Relaxed structures: Ni5AgIn6

Shear strain was applied to Ni5AgIn6 between [100] and [010]. The strain is the decrease of the right angle between them, in hundredths of a radian. Indices refer to the conventional cell of the ordered crystal (Pmmm). On the hexagonal axes of the simpler crystal in which Ni and Ag aren't told apart, [010] is of the type <11-20> and [100] is of the type <0001>. Only the atoms relaxed in the strained cells.

Ni5AgIn6 (Pmmm), +1.5% shear strain between [100] and [010], relaxed in PBE (VASP):
{"group": "P2/m", "cell": {"a": 4.428, "b": 9.174, "c": 5.481, "beta": 90.86}, "sites": [["Ag", "1b", 0, 0.5, 0], ["In", "1a", 0, 0, 0], ["In", "1f", 0, 0.5, 0.5], ["In", "2j", 0.5, 0.3038, 0], ["In", "2l", 0.5, 0.1667, 0.5], ["Ni", "1c", 0, 0, 0.5], ["Ni", "4o", 0.0003, 0.2438, 0.7423]]}

Ni5AgIn6 (Pmmm), +3% shear strain between [100] and [010], relaxed in PBE (VASP):
{"group": "P2/m", "cell": {"a": 4.428, "b": 9.174, "c": 5.481, "beta": 91.72}, "sites": [["Ag", "1b", 0, 0.5, 0], ["In", "1a", 0, 0, 0], ["In", "1f", 0, 0.5, 0.5], ["In", "2j", 0.5, 0.3038, 0], ["In", "2l", 0.5, 0.1667, 0.5], ["Ni", "1c", 0, 0, 0.5], ["Ni", "4o", 0.0006, 0.2438, 0.7422]]}

Ni5AgIn6 (Pmmm), +4.5% shear strain between [100] and [010], relaxed in PBE (VASP):
{"group": "P2/m", "cell": {"a": 4.429, "b": 9.174, "c": 5.482, "beta": 92.58}, "sites": [["Ag", "1b", 0, 0.5, 0], ["In", "1a", 0, 0, 0], ["In", "1f", 0, 0.5, 0.5], ["In", "2j", 0.5, 0.3037, 0], ["In", "2l", 0.5, 0.1667, 0.5], ["Ni", "1c", 0, 0, 0.5], ["Ni", "4o", 0.001, 0.2438, 0.7421]]}
